Relaxed structures: MgCdZn2O4

Films of MgCdZn2O4 with (11-20) faces were cut to different thicknesses. Each has the bulk's composition, and bare surfaces. The in-plane lattice was held at the bulk's, and all atoms relaxed.

The (11-20) surface of MgCdZn2O4 (P3m1), 5.0 Å film, relaxed in PBEsol (Quantum ESPRESSO):
24
Lattice="10.8054 0 0 0 5.7356 0 0 0 16.316" pbc="T T F"
O 8.996 0.794 6.288
Cd 7.946 2.601 6.479
O 5.872 2.918 6.527
O 3.318 0.964 6.591
O 0.786 2.894 6.569
Zn 10.76 1.234 6.741
Mg 2.669 2.759 6.654
Zn 5.144 1.192 6.804
O 0.668 0.022 8.158
O 5.998 0.039 8.158
O 8.937 3.617 8.158
O 3.336 3.843 8.158
Zn 0.102 3.851 8.158
Zn 5.332 3.909 8.158
Mg 2.66 5.707 8.158
Cd 8.237 5.653 8.158
Zn 5.144 1.192 9.512
Zn 10.76 1.234 9.575
O 3.318 0.964 9.725
Mg 2.669 2.759 9.662
O 0.786 2.894 9.747
Cd 7.946 2.601 9.837
O 5.872 2.918 9.789
O 8.996 0.794 10.028

The (11-20) surface of MgCdZn2O4 (P3m1), 6.6 Å film, relaxed in PBEsol (Quantum ESPRESSO):
32
Lattice="10.8054 0 0 0 5.7356 0 0 0 17.9741" pbc="T T F"
O 9.018 0.827 6.224
Cd 7.958 2.625 6.443
O 5.876 2.906 6.522
O 3.32 0.98 6.627
O 0.773 2.867 6.577
Mg 2.652 2.757 6.675
Zn 10.76 1.201 6.826
Zn 5.137 1.208 6.914
Cd 8.149 5.688 8.01
O 8.926 3.674 8.087
Zn 0.078 3.861 8.079
Zn 5.298 3.891 8.098
O 0.689 0.01 8.189
O 5.939 0.023 8.211
O 3.312 3.832 8.166
Mg 2.68 5.712 8.154
O 3.312 0.964 9.808
Mg 2.68 2.844 9.82
O 0.689 2.878 9.785
O 5.939 2.89 9.763
O 8.926 0.806 9.887
Zn 0.078 0.993 9.895
Zn 5.298 1.023 9.876
Cd 8.149 2.82 9.964
Zn 5.137 4.076 11.061
Zn 10.76 4.069 11.149
O 3.32 3.848 11.347
Mg 2.652 5.625 11.299
O 0.773 -0.001 11.397
O 5.876 0.038 11.452
Cd 7.958 5.493 11.531
O 9.018 3.695 11.75

The (11-20) surface of MgCdZn2O4 (P3m1), 8.3 Å film, relaxed in PBEsol (Quantum ESPRESSO):
40
Lattice="10.8054 0 0 0 5.7356 0 0 0 19.6321" pbc="T T F"
O 9.021 0.829 6.167
Cd 7.968 2.631 6.382
O 3.318 0.985 6.633
O 0.77 2.866 6.604
O 5.89 2.909 6.559
Mg 2.647 2.761 6.691
Zn 10.752 1.198 6.801
Zn 5.135 1.212 6.905
O 8.932 3.695 8.018
Cd 8.154 5.705 7.969
Zn 0.087 3.837 8.142
O 0.681 0.005 8.181
O 5.943 0.012 8.196
O 3.307 3.843 8.176
Zn 5.293 3.878 8.154
Mg 2.67 5.716 8.162
O 3.282 0.94 9.816
O 8.922 0.863 9.816
Zn 0.076 0.996 9.816
Zn 5.268 0.966 9.816
O 0.72 2.887 9.816
Mg 2.727 2.861 9.816
O 5.832 2.882 9.816
Cd 8.047 2.859 9.816
O 5.943 0.012 11.436
O 0.681 0.005 11.451
Zn 0.087 3.837 11.49
O 3.307 3.843 11.456
Zn 5.293 3.878 11.478
Mg 2.67 5.716 11.47
O 8.932 3.695 11.614
Cd 8.154 5.705 11.663
Zn 5.135 1.212 12.727
Zn 10.752 1.198 12.831
Mg 2.647 2.761 12.941
O 3.318 0.985 12.999
O 0.77 2.866 13.028
O 5.89 2.909 13.073
Cd 7.968 2.631 13.25
O 9.021 0.829 13.465
